Computed properties of Ca2EuLa3Zn3In3 (Imm2)

Ca2EuLa3Zn3In3 was built from CaLaZnIn (F-43m) by replacing 33.3% of the Ca by Eu in an ordered pattern.

We optimised the atoms and lattice with plane-wave PBEsol, keeping the symmetry. For comparison we relaxed it with the hybrid HSE06.

Computing times, on virtual CPUs of a shared AMD EPYC server
Method | k-points | One run
PBEsol | 6×6×6 | 2.7 min on 2 CPUs
r2SCAN | 6×6×6 | 3.6 min on 4 CPUs
HSE06 | 6×6×6 | 3.5 min on 16 CPUs
HSE12s | 6×6×6 | 3.5 min on 16 CPUs
One run is the wall time to compute the 12-atom cell from scratch, at fixed geometry with those k-points, plus any analysis of its bands, orbitals and charges, which differs between methods.

PBEsol: Without U the 4f levels lie too near the Fermi level. HSE06: An open 4f shell can settle in one of several states, which need not be the lowest. HSE06 tends to make a metal's bands too wide and its moments too large, so a GGA is often nearer to measurement. The density of states is a broadened average over interpolated bands, and can be 20% or more from the value at the Fermi level itself. Bulk Ca2EuLa3Zn3In3 was computed with parallel spins. At its relaxed geometry under PBEsol, the lower of two antiparallel starts ends within 15 meV per magnetic atom, so the true order is left open.

data_Ca2EuLa3Zn3In3
_symmetry_space_group_name_H-M 'Imm2'
_symmetry_Int_Tables_number 44
_cell_length_a 5.34
_cell_length_b 16.05
_cell_length_c 7.57
_cell_angle_alpha 90
_cell_angle_beta 90
_cell_angle_gamma 90
loop_
_atom_site_label
_atom_site_fract_x
_atom_site_fract_y
_atom_site_fract_z
Eu1 0 0 0.9999
Ca1 0 0.3319 0.0002
Zn1 0.5 0 0.26
Zn2 0 0.1674 0.7457
In1 0 0.5 0.2393
In2 0 0.1693 0.2548
La1 0 0 0.4974
La2 0 0.3359 0.501

At 0 K, PBEsol finds no imaginary vibration at the zone centre. Its PBEsol energy of mixing from CaLaZnIn and EuLaZnIn in the F-43m structure is +3 meV/atom.

Property | PBEsol | HSE06
Formation energy (eV/atom) | −0.394 | −0.451
Spin moment per atom (μB) | 0.60 | 0.60
Volume per atom (Å³) | 27.03 | 28.87
Density of states within 0.4 eV of E_F (states/eV per atom) | 1.10 | 0.46

It has no band gap in PBEsol. It has none in HSE06 or HSE12s either.